Relaxed structures: La8Ir3

Films of La8Ir3 with (0001) faces were cut to different thicknesses. Each has the bulk's composition, and bare surfaces. The in-plane lattice was held at the bulk's, and all atoms relaxed.

La8Ir3 (R-3), relaxed in PBEsol (GPAW):
{"group": "R-3", "cell": {"a": 9.861, "c": 12.233}, "sites": [["Ir", "9d", 0, 0.5, 0.5], ["La", "6c", 0, 0, 0.1551], ["La", "18f", 0.0578, 0.2732, 0.613]]}

The (0001) surface of La8Ir3 (R-3), 8.1 Å film, relaxed in r2SCAN (VASP):
22
Lattice="10.1332 0 0 -5.0666 8.7756 0 0 0 19.8323" pbc="T T F"
La 5.067 2.925 6.449
La -0.014 2.373 6.933
La -3.005 7.601 6.933
La 3.019 7.577 6.933
Ir 2.493 1.436 7.961
Ir 7.643 1.441 7.961
Ir 5.064 5.899 7.961
La 5.081 0.263 8.793
La 2.754 4.244 8.793
La 7.365 4.269 8.793
La 0 0 9.584
La 0 5.85 10.248
La 2.769 1.582 11.04
La 7.379 1.607 11.04
La 5.052 5.587 11.04
Ir -2.493 4.415 11.872
Ir 2.49 4.409 11.872
Ir 0.003 8.727 11.872
La 0.014 3.478 12.9
La -2.062 7.025 12.9
La 2.048 7.049 12.9
La 5.067 2.925 13.383

The (0001) surface of La8Ir3 (R-3), 8.1 Å film, relaxed in PBEsol (GPAW):
22
Lattice="9.8608 0 0 -4.9304 8.5397 0 0 0 19.8323" pbc="T T F"
La 4.93 2.847 6.482
La 0 2.328 6.845
La -2.914 7.376 6.845
La 2.914 7.375 6.845
Ir 2.434 1.408 7.938
Ir 7.425 1.404 7.938
Ir 4.933 5.728 7.938
La 4.929 0.193 8.824
La 2.633 4.174 8.824
La 7.229 4.172 8.824
La 0 0 9.515
La 0 5.693 10.318
La 2.632 1.521 11.008
La 7.228 1.519 11.008
La 4.932 5.5 11.008
Ir -2.434 4.285 11.894
Ir 2.436 4.289 11.894
Ir -0.002 8.505 11.894
La 0 3.365 12.987
La -2.016 6.857 12.987
La 2.016 6.858 12.987
La 4.93 2.847 13.35

The (0001) surface of La8Ir3 (R-3), 12.2 Å film, relaxed in r2SCAN (VASP):
33
Lattice="10.1332 0 0 -5.0666 8.7756 0 0 0 23.9049" pbc="T T F"
La 5.067 2.925 6.631
La 0.645 3.618 6.797
La -2.256 6.408 6.797
La 1.611 7.526 6.797
La 0 0 7.785
Ir 7.099 0.988 7.972
Ir 2.373 2.133 7.972
Ir 5.728 5.654 7.972
La 4.312 0.504 9.293
La 7.541 3.482 9.293
La 3.347 4.789 9.293
La 1.088 2.269 10.565
La -3.646 6.699 10.565
La 2.558 8.584 10.565
La 0 5.85 11.29
Ir 5.067 0 11.952
Ir -2.533 4.388 11.952
Ir 2.533 4.388 11.952
La 5.067 2.925 12.615
La 2.509 0.192 13.34
La 8.712 2.077 13.34
La 3.979 6.507 13.34
La 1.719 3.986 14.612
La -2.474 5.293 14.612
La 0.755 8.271 14.612
Ir -0.661 3.122 15.933
Ir 2.694 6.642 15.933
Ir -2.033 7.787 15.933
La 0 0 16.12
La 3.456 1.25 17.108
La 7.323 2.368 17.108
La 4.421 5.158 17.108
La 0 5.85 17.274

The (0001) surface of La8Ir3 (R-3), 12.2 Å film, relaxed in PBEsol (GPAW):
33
Lattice="9.8608 0 0 -4.9304 8.5397 0 0 0 23.9049" pbc="T T F"
La 4.93 2.847 6.642
La 0.459 3.478 6.851
La -2.148 6.403 6.851
La 1.689 7.198 6.851
La 0 0 7.786
Ir 6.93 0.977 7.969
Ir 2.312 2.05 7.969
Ir 5.55 5.513 7.969
La 4.243 0.473 9.29
La 7.33 3.438 9.29
La 3.218 4.629 9.29
La 0.98 2.159 10.56
La -3.55 6.611 10.56
La 2.57 8.309 10.56
La 0 5.693 11.336
Ir 4.93 0 11.952
Ir -2.465 4.27 11.952
Ir 2.465 4.27 11.952
La 4.93 2.847 12.569
La 2.36 0.231 13.345
La 8.481 1.928 13.345
La 3.951 6.38 13.345
La 1.712 3.911 14.615
La -2.399 5.101 14.615
La 0.687 8.067 14.615
Ir -0.619 3.027 15.936
Ir 2.619 6.49 15.936
Ir -1.999 7.563 15.936
La 0 0 16.119
La 3.242 1.341 17.054
La 7.078 2.137 17.054
La 4.471 5.062 17.054
La 0 5.693 17.263
